Relaxed structures: MgCd3O4

A uniaxial stress strained MgCd3O4 along [0001]. Positive strain is tensile. Indices refer to the conventional cell of the ordered crystal (P3m1). The atoms and the rest of the lattice relaxed, so that the only stress is the imposed one.

MgCd3O4 (P3m1), relaxed in LDA (VASP):
{"group": "P3m1", "cell": {"a": 3.464, "c": 11.319}, "sites": [["Cd", "1a", 0, 0, 0.7521], ["Cd", "1c", "2/3", "1/3", 0.0142], ["Cd", "1c", "2/3", "1/3", 0.4909], ["Mg", "1a", 0, 0, 0.2501], ["O", "1a", 0, 0, 0.4208], ["O", "1a", 0, 0, 0.9435], ["O", "1c", "2/3", "1/3", 0.2069], ["O", "1c", "2/3", "1/3", 0.6822]]}

MgCd3O4 (P3m1), relaxed in AM05 (Quantum ESPRESSO):
{"group": "P3m1", "cell": {"a": 3.52, "c": 11.437}, "sites": [["Cd", "1a", 0, 0, 0.7516], ["Cd", "1c", "2/3", "1/3", 0.0133], ["Cd", "1c", "2/3", "1/3", 0.4906], ["Mg", "1a", 0, 0, 0.2501], ["O", "1a", 0, 0, 0.4217], ["O", "1a", 0, 0, 0.944], ["O", "1c", "2/3", "1/3", 0.2066], ["O", "1c", "2/3", "1/3", 0.6829]]}

MgCd3O4 (P3m1), -1% uniaxial strain along [0001], relaxed in LDA (VASP):
{"group": "P3m1", "cell": {"a": 3.48, "c": 11.207}, "sites": [["Cd", "1a", 0, 0, 0.751], ["Cd", "1c", "2/3", "1/3", 0.0131], ["Cd", "1c", "2/3", "1/3", 0.4897], ["Mg", "1a", 0, 0, 0.2495], ["O", "1a", 0, 0, 0.4218], ["O", "1a", 0, 0, 0.9445], ["O", "1c", "2/3", "1/3", 0.2078], ["O", "1c", "2/3", "1/3", 0.6832]]}

MgCd3O4 (P3m1), -1% uniaxial strain along [0001], relaxed in AM05 (Quantum ESPRESSO):
{"group": "P3m1", "cell": {"a": 3.536, "c": 11.32}, "sites": [["Cd", "1a", 0, 0, 0.7505], ["Cd", "1c", "2/3", "1/3", 0.0122], ["Cd", "1c", "2/3", "1/3", 0.4895], ["Mg", "1a", 0, 0, 0.2495], ["O", "1a", 0, 0, 0.4227], ["O", "1a", 0, 0, 0.945], ["O", "1c", "2/3", "1/3", 0.2075], ["O", "1c", "2/3", "1/3", 0.6839]]}

MgCd3O4 (P3m1), -0.5% uniaxial strain along [0001], relaxed in LDA (VASP):
{"group": "P3m1", "cell": {"a": 3.472, "c": 11.263}, "sites": [["Cd", "1a", 0, 0, 0.7515], ["Cd", "1c", "2/3", "1/3", 0.0137], ["Cd", "1c", "2/3", "1/3", 0.4903], ["Mg", "1a", 0, 0, 0.2498], ["O", "1a", 0, 0, 0.4213], ["O", "1a", 0, 0, 0.944], ["O", "1c", "2/3", "1/3", 0.2073], ["O", "1c", "2/3", "1/3", 0.6827]]}

MgCd3O4 (P3m1), -0.5% uniaxial strain along [0001], relaxed in AM05 (Quantum ESPRESSO):
{"group": "P3m1", "cell": {"a": 3.528, "c": 11.377}, "sites": [["Cd", "1a", 0, 0, 0.751], ["Cd", "1c", "2/3", "1/3", 0.0127], ["Cd", "1c", "2/3", "1/3", 0.49], ["Mg", "1a", 0, 0, 0.2498], ["O", "1a", 0, 0, 0.4222], ["O", "1a", 0, 0, 0.9445], ["O", "1c", "2/3", "1/3", 0.207], ["O", "1c", "2/3", "1/3", 0.6834]]}

MgCd3O4 (P3m1), -0.5% uniaxial strain along [0001], relaxed in PBE (CP2K):
{"group": "P3m1", "cell": {"a": 3.569, "c": 11.513}, "sites": [["Cd", "1a", 0, 0, 0.751], ["Cd", "1c", "2/3", "1/3", 0.013], ["Cd", "1c", "2/3", "1/3", 0.4895], ["Mg", "1a", 0, 0, 0.25], ["O", "1a", 0, 0, 0.4214], ["O", "1a", 0, 0, 0.9448], ["O", "1c", "2/3", "1/3", 0.2076], ["O", "1c", "2/3", "1/3", 0.6832]]}

MgCd3O4 (P3m1), +0.5% uniaxial strain along [0001], relaxed in LDA (VASP):
{"group": "P3m1", "cell": {"a": 3.457, "c": 11.376}, "sites": [["Cd", "1a", 0, 0, 0.7526], ["Cd", "1c", "2/3", "1/3", 0.0147], ["Cd", "1c", "2/3", "1/3", 0.4914], ["Mg", "1a", 0, 0, 0.2504], ["O", "1a", 0, 0, 0.4203], ["O", "1a", 0, 0, 0.943], ["O", "1c", "2/3", "1/3", 0.2064], ["O", "1c", "2/3", "1/3", 0.6817]]}

MgCd3O4 (P3m1), +0.5% uniaxial strain along [0001], relaxed in AM05 (Quantum ESPRESSO):
{"group": "P3m1", "cell": {"a": 3.514, "c": 11.492}, "sites": [["Cd", "1a", 0, 0, 0.752], ["Cd", "1c", "2/3", "1/3", 0.0137], ["Cd", "1c", "2/3", "1/3", 0.4911], ["Mg", "1a", 0, 0, 0.2504], ["O", "1a", 0, 0, 0.4212], ["O", "1a", 0, 0, 0.9435], ["O", "1c", "2/3", "1/3", 0.2062], ["O", "1c", "2/3", "1/3", 0.6825]]}

MgCd3O4 (P3m1), +0.5% uniaxial strain along [0001], relaxed in PBE (CP2K):
{"group": "P3m1", "cell": {"a": 3.554, "c": 11.629}, "sites": [["Cd", "1a", 0, 0, 0.7523], ["Cd", "1c", "2/3", "1/3", 0.0141], ["Cd", "1c", "2/3", "1/3", 0.4906], ["Mg", "1a", 0, 0, 0.2501], ["O", "1a", 0, 0, 0.4203], ["O", "1a", 0, 0, 0.9441], ["O", "1c", "2/3", "1/3", 0.2067], ["O", "1c", "2/3", "1/3", 0.6824]]}

MgCd3O4 (P3m1), +1% uniaxial strain along [0001], relaxed in LDA (VASP):
{"group": "P3m1", "cell": {"a": 3.449, "c": 11.433}, "sites": [["Cd", "1a", 0, 0, 0.7532], ["Cd", "1c", "2/3", "1/3", 0.0152], ["Cd", "1c", "2/3", "1/3", 0.4919], ["Mg", "1a", 0, 0, 0.2507], ["O", "1a", 0, 0, 0.4198], ["O", "1a", 0, 0, 0.9426], ["O", "1c", "2/3", "1/3", 0.206], ["O", "1c", "2/3", "1/3", 0.6813]]}

MgCd3O4 (P3m1), +1% uniaxial strain along [0001], relaxed in AM05 (Quantum ESPRESSO):
{"group": "P3m1", "cell": {"a": 3.506, "c": 11.549}, "sites": [["Cd", "1a", 0, 0, 0.7525], ["Cd", "1c", "2/3", "1/3", 0.0142], ["Cd", "1c", "2/3", "1/3", 0.4916], ["Mg", "1a", 0, 0, 0.2506], ["O", "1a", 0, 0, 0.4208], ["O", "1a", 0, 0, 0.9431], ["O", "1c", "2/3", "1/3", 0.2058], ["O", "1c", "2/3", "1/3", 0.682]]}

MgCd3O4 (P3m1), +1% uniaxial strain along [0001], relaxed in PBE (CP2K):
{"group": "P3m1", "cell": {"a": 3.547, "c": 11.687}, "sites": [["Cd", "1a", 0, 0, 0.7528], ["Cd", "1c", "2/3", "1/3", 0.0146], ["Cd", "1c", "2/3", "1/3", 0.491], ["Mg", "1a", 0, 0, 0.2502], ["O", "1a", 0, 0, 0.4197], ["O", "1a", 0, 0, 0.9438], ["O", "1c", "2/3", "1/3", 0.2064], ["O", "1c", "2/3", "1/3", 0.6821]]}

MgCd3O4 (P3m1), +1% uniaxial strain along [0001], other dimensions held, relaxed in LDA (VASP):
{"group": "P3m1", "cell": {"a": 3.464, "c": 11.433}, "sites": [["Cd", "1a", 0, 0, 0.7528], ["Cd", "1c", "2/3", "1/3", 0.0147], ["Cd", "1c", "2/3", "1/3", 0.4916], ["Mg", "1a", 0, 0, 0.2507], ["O", "1a", 0, 0, 0.4203], ["O", "1a", 0, 0, 0.9429], ["O", "1c", "2/3", "1/3", 0.2061], ["O", "1c", "2/3", "1/3", 0.6816]]}

MgCd3O4 (P3m1), +1% uniaxial strain along [0001], other dimensions held, relaxed in AM05 (Quantum ESPRESSO):
{"group": "P3m1", "cell": {"a": 3.521, "c": 11.549}, "sites": [["Cd", "1a", 0, 0, 0.7522], ["Cd", "1c", "2/3", "1/3", 0.0137], ["Cd", "1c", "2/3", "1/3", 0.4913], ["Mg", "1a", 0, 0, 0.2506], ["O", "1a", 0, 0, 0.4212], ["O", "1a", 0, 0, 0.9433], ["O", "1c", "2/3", "1/3", 0.2058], ["O", "1c", "2/3", "1/3", 0.6824]]}

MgCd3O4 (P3m1), +1% uniaxial strain along [0001], other dimensions held, relaxed in PBE (CP2K):
{"group": "P3m1", "cell": {"a": 3.562, "c": 11.687}, "sites": [["Cd", "1a", 0, 0, 0.7524], ["Cd", "1c", "2/3", "1/3", 0.0142], ["Cd", "1c", "2/3", "1/3", 0.4908], ["Mg", "1a", 0, 0, 0.2502], ["O", "1a", 0, 0, 0.4202], ["O", "1a", 0, 0, 0.944], ["O", "1c", "2/3", "1/3", 0.2064], ["O", "1c", "2/3", "1/3", 0.6824]]}
